Computed properties of In2Al5As4P3 (R3m)

In2Al5As4P3 was modelled from In2Al5As4Sb3 (R3m; itself made from AlAs by substitution) by replacing Sb by P.

How was it computed?
Structure relaxed by r2SCAN in our DFT code. Relaxed separately: the hybrid HSE06 (our DFT code) and PBEsol (our DFT code).

Computing times, on virtual CPUs of a shared AMD EPYC server
Method | k-points | One run
r2SCAN (our DFT code) | 7×7×7 | 3.6 min on 1 CPU
PBEsol (our DFT code) | 7×7×7 | 2.7 min on 1 CPU
SCAN+rVV10 (VASP) | 7×7×7 | not given
r2SCAN+SOC (our DFT code) | 7×7×7 | 3.2 min on 4 CPUs
HSE06 (our DFT code) | 4×4×4 | 78 s on 4 CPUs
revPBE0+SOC (our DFT code) | 4×4×4 | 6.2 min on 16 CPUs
One run is the wall time to compute the 14-atom cell from scratch, at fixed geometry with those k-points, plus any analysis of its bands, orbitals and charges, which differs between methods. Semilocal runs correct the energies, forces and stresses of HSE06 (our DFT code) and revPBE0+SOC (our DFT code) for a coarse k-mesh, and a single run's time leaves them out.

The formation energy's elemental references include orthorhombic P. The HSE06 k-mesh is coarse, which can put its gap about 0.1 eV off.

What does the calculation predict?
Property | Method and value
Band gap (eV) | r2SCAN gives 1.13, HSE06 gives 1.43, PBEsol gives 0.71
Formation energy (eV/atom) | r2SCAN gives −0.560, HSE06 gives −0.544, PBEsol gives −0.379
Volume per atom (Å³) | r2SCAN gives 23.33, HSE06 gives 23.33, PBEsol gives 23.19
Bulk modulus (GPa) | PBEsol gives 72

In r2SCAN the gap is indirect; the valence edge is mainly As p. revPBE0 typically makes a semiconductor's gap 0.6 eV too wide. The hybrid revPBE0+SOC in our DFT code disagrees on the band gap, giving 2.06 eV.

What is known of its stability?
At 0 K, r2SCAN finds no imaginary vibration at the zone centre.

Where are the atoms?
data_In2Al5As4P3
_symmetry_space_group_name_H-M 'R3m'
_symmetry_Int_Tables_number 160
_cell_length_a 4.036
_cell_length_b 4.036
_cell_length_c 69.459
_cell_angle_alpha 90
_cell_angle_beta 90
_cell_angle_gamma 120
loop_
_atom_site_label
_atom_site_fract_x
_atom_site_fract_y
_atom_site_fract_z
Al1 0 0 0.9984
Al2 0 0 0.7122
Al3 0 0 0.8597
Al4 0 0 0.5734
Al5 0 0 0.2871
As1 0 0 0.6768
As2 0 0 0.8246
As3 0 0 0.538
As4 0 0 0.2517
In1 0 0 0.426
In2 0 0 0.1427
P1 0 0 0.3891
P2 0 0 0.1062
P3 0 0 0.9642